Relaxed structures: TiAu

In TiAu, every Ti atom was replaced by Mg, Mn, Zn or Cd. Each began in the structure of TiAu, and the atoms and the lattice relaxed within its symmetry.

ZnAu (Pm-3m), held on the lattice of TiAu, relaxed in PBEsol (GPAW):
{"group": "Pm-3m", "cell": {"a": 3.229}, "sites": [["Au", "1a", 0, 0, 0], ["Zn", "1b", 0.5, 0.5, 0.5]]}
